Crystal record: Hg3Sb2I2 (P-1)

The starting structure is a calculated one from the Alexandria database (agm003305877).

Method
Our DFT code relaxed the cell in r2SCAN+D3(BJ), with our DFT code's soft PAW datasets, plane waves to 500 eV, Gaussian smearing of 0.1 eV. A copy was also relaxed with the hybrid HSE06+D3(BJ) (our DFT code) and rVV10 (our DFT code).

Computing times, on virtual CPUs of a shared AMD EPYC server
Method | k-points | One run
r2SCAN+D3(BJ) (our DFT code) | 10×6×5 | 1.9 min on 2 CPUs
rVV10 (our DFT code) | 10×6×5 | 63 s on 2 CPUs
r2SCAN+D4 (VASP) | 10×6×5 | not given
HSE06+D3(BJ) (our DFT code) | 10×6×5 | 84 s on 12 CPUs
One run is the wall time to compute the 7-atom cell from scratch, at fixed geometry with those k-points, plus any analysis of its bands, orbitals and charges, which differs between methods.

To within 0.02 Å, the relaxed crystal has the higher symmetry C2/m. In a test of crystals so near a higher symmetry, about one in twenty had stopped over 1 meV per atom short of its minimum. The formation energy's elemental references include the I2 molecule. HSE06+D3(BJ) (our DFT code): In tests on layered crystals, this functional made a layer's own lattice about 1% too small, and put the layers about 3% too close. HSE06+D3(BJ) tends to make a metal's bands too wide and its moments too large, so a GGA is often nearer to measurement. The density of states is a broadened average over interpolated bands, and can be 20% or more from the value at the Fermi level itself.

Properties
Property | r2SCAN+D3(BJ) | HSE06+D3(BJ) | rVV10
Formation energy (eV/atom) | −0.239 | −0.247 | −0.238
Volume per atom (Å³) | 35.66 | 33.90 | 37.27
Bulk modulus (GPa) | n/a | n/a | 20
Density of states at E_F (states/eV per atom) | 0.06 | 0.08 | 0.09
Shear modulus (GPa) | n/a | n/a | 7
Highest phonon at Γ (cm⁻¹) | 180 | n/a | 165

It has no band gap in r2SCAN+D3(BJ), and the states at the Fermi level are mainly Sb p and Hg s. It has none in HSE06+D3(BJ) either. Local-orbital LDA in the program SIESTA disagrees on the volume per atom, giving 30.53 Å³.

Stability
At 0 K, r2SCAN+D3(BJ) finds no imaginary vibration at the zone centre.

Structure
{"space_group": "P-1 (No. 2)", "abc_angstrom": [4.348, 6.874, 8.966], "angles": [100.48, 90.02, 108.37], "sites": [["Sb", "2i", 0.3259, 0.6533, 0.0272], ["I", "2i", 0.6215, 0.242, 0.3597], ["Hg", "1a", 0, 0, 0], ["Hg", "2i", 0.3264, 0.654, 0.3278]]}